Tetragonal Zn4NiAuGa2 from first principles

This crystal was built from Pd4NiCuGa2 (P4/mmm) by replacing Pd by Zn, then replacing Cu by Au.

The geometry is from r2SCAN (our DFT code, 500 eV cutoff) under symmetry constraints. Single-point runs followed with the hybrid HSE06 (our DFT code). Values from PBEsol (our DFT code) and the machine-learned potential SevenNet-l3i5 follow a separate relaxation.

Computing times, on virtual CPUs of a shared AMD EPYC server
Method | k-points | One run
r2SCAN (our DFT code) | 9×9×8 | 76 s on 1 CPU
r2SCAN (VASP) | 9×9×8 | not given
PBEsol (our DFT code) | 9×9×8 | 52 s on 1 CPU
MGGAC (VASP) | 9×9×8 | not given
r2SCAN (our DFT code, second run) | 9×9×8 | 45 s on 1 CPU
HISS (our DFT code) | 7×7×7 | 1.7 min on 6 CPUs
HSE06 (our DFT code) | 7×7×7 | 88 s on 6 CPUs
SevenNet-l3i5 | n/a | under 1 s on 1 CPU
One run is the wall time to compute the 8-atom cell from scratch, at fixed geometry with those k-points, plus any analysis of its bands, orbitals and charges, which differs between methods.

A machine-learned potential finds that this structure, once disturbed, distorts and gains at least 66 meV per atom. The properties listed below are for a state with no moment on Ni. HSE06 tends to make a metal's bands too wide and its moments too large, so a GGA is often nearer to measurement. The density of states is a broadened average over interpolated bands, and can be 20% or more from the value at the Fermi level itself.

The crystal is tetragonal (P4/mmm). Its primitive cell in fractional coordinates:
a, b, c = 4.82, 4.82, 5.133 Å; α, β, γ = 90°, 90°, 90°
Ni 0 0 0
Au 0.5 0.5 0.5
Ga 0 0 0.5
Ga 0.5 0.5 0
Zn 0 0.5 0.2421
Zn 0 0.5 0.7579
Zn 0.5 0 0.2421
Zn 0.5 0 0.7579

Method | Formation energy (eV/atom) | Volume per atom (Å³) | Density of states at E_F (states/eV per atom) | Highest phonon at Γ (cm⁻¹)
r2SCAN | −0.026 | 14.91 | 0.34 | n/a
HSE06 | n/a | n/a | 0.24 | n/a
PBEsol | −0.061 | 14.66 | 0.36 | 235
SevenNet-l3i5 | −0.093 | 15.37 | n/a | 221

It has no band gap in r2SCAN. It has none in HISS or HSE06 either.

At 0 K, PBEsol finds it unstable against strain.